RbKAuBi (P21/m)

This crystal was modelled from RbKAuAs (P21/m) by replacing As by Bi.

Method
Structure relaxed by r2SCAN in our DFT code. Also run on that structure: the hybrid HSE06 (our DFT code). Relaxed separately: PBEsol (our DFT code) and the machine-learned potential PET-OMAD-S.

Computing times, on virtual CPUs of a shared AMD EPYC server
Method | k-points | One run
r2SCAN (our DFT code) | 4×4×4 | 75 s on 1 CPU
PBEsol (our DFT code) | 4×4×4 | 38 s on 1 CPU
r2SCAN+D4 (our DFT code) | 4×4×4 | 38 s on 1 CPU
DD-RSH-CAM (VASP) | 2×2×2 | not given
HSE06 (our DFT code) | 3×3×3 | 47 s on 2 CPUs
PET-OMAD-S | n/a | under 1 s on 1 CPU
One run is the wall time to compute the 8-atom cell from scratch, at fixed geometry with those k-points, plus any analysis of its bands, orbitals and charges, which differs between methods. One run of DD-RSH-CAM (VASP) leaves out the run for its permittivity. Semilocal runs correct the energies, forces and stresses of HSE06 (our DFT code) for a coarse k-mesh, and a single run's time leaves them out.

Spin-orbit coupling is left out of the properties listed below, though the crystal holds Bi. The HSE06 k-mesh is coarse, which can put its gap about 0.05 eV off.

Structure
The crystal is monoclinic (P21/m). Its primitive cell in POSCAR format:
RbKAuBi
1.0
1.9959 -6.1492 0
0 0 6.8899
-7.102 0.0774 0
K Bi Rb Au
2 2 2 2
Direct
0.8356 0.75 0.5393
0.1644 0.25 0.4607
0.2461 0.75 0.2851
0.7539 0.25 0.7149
0.4839 0.75 0.8607
0.5161 0.25 0.1393
0 0.5 0
0 0 0

Properties
Property | Method and value
Band gap (eV) | r2SCAN gives 1.21, HSE06 gives 1.44, PBEsol gives 0.91
Formation energy (eV/atom) | r2SCAN gives −0.522, PBEsol gives −0.387, PET-OMAD-S gives −0.381
Volume per atom (Å³) | r2SCAN gives 37.48, PBEsol gives 36.12, PET-OMAD-S gives 36.07
Bulk modulus (GPa) | PBEsol gives 16, PET-OMAD-S gives 15
Harmonic-mean electron mass (m_e) | r2SCAN gives 0.488, HSE06 gives 0.259, PBEsol gives 0.390
Shear modulus (GPa) | PBEsol gives 7, PET-OMAD-S gives 7

In r2SCAN the gap is nearly direct; the valence edge is mainly Bi p. BEEF-vdW in the program VASP disagrees on the volume per atom, giving 40.62 Å³.

Stability
At 0 K, r2SCAN finds no imaginary vibration at the zone centre, though PBEsol finds a vibration that is very soft or unstable.